Trigonal In2Al3P3As2 from first principles

The starting structure is that of AlP (F-43m), with 2/5 of the P replaced by As and 2/5 of the Al replaced by In in one ordered arrangement.

How was it computed?
The geometry is from PBEsol (VASP, 450 eV cutoff) under symmetry constraints. Single-point runs followed with the hybrid HSEsol (VASP). Values from the machine-learned potential PET-MAD-S 1.6 follow a separate relaxation.

Computing times, on virtual CPUs of a shared server
Method | k-points | One run
PBEsol (VASP) | 7×7×7 | 6.5 min on 1 CPU
LAK (VASP) | 7×7×7 | 11 min on 2 CPUs
HSEsol (VASP) | 4×4×4 | 4.4 min on 16 CPUs
PET-MAD-S 1.6 | n/a | under 1 s on 1 CPU
One run is the wall time to compute the 10-atom cell from scratch, at fixed geometry with those k-points, plus any analysis of its bands, orbitals and charges, which differs between methods.

The formation energy's elemental references include orthorhombic P.

Where are the atoms?
data_In2Al3P3As2
_symmetry_space_group_name_H-M 'R3m'
_symmetry_Int_Tables_number 160
_cell_length_a 4.045
_cell_length_b 4.045
_cell_length_c 49.433
_cell_angle_alpha 90
_cell_angle_beta 90
_cell_angle_gamma 120
loop_
_atom_site_label
_atom_site_fract_x
_atom_site_fract_y
_atom_site_fract_z
Al1 0 0 0.9985
Al2 0 0 0.8006
Al3 0 0 0.6029
P1 0 0 0.0461
P2 0 0 0.8482
P3 0 0 0.6509
As1 0 0 0.4512
As2 0 0 0.2533
In1 0 0 0.398
In2 0 0 0.2002

What is known of its stability?
At 0 K, PBEsol finds no imaginary vibration at the zone centre.

What does the calculation predict?
Method | Band gap (eV) | Formation energy (eV/atom) | Volume per atom (Å³) | Bulk modulus (GPa)
PBEsol | 1.29 | −0.370 | 23.35 | 72
HSEsol | 1.98 | n/a | n/a | n/a
PET-MAD-S 1.6 | n/a | −0.541 | 23.51 | 68

In PBEsol the gap is indirect; the valence edge is mainly P p and As p.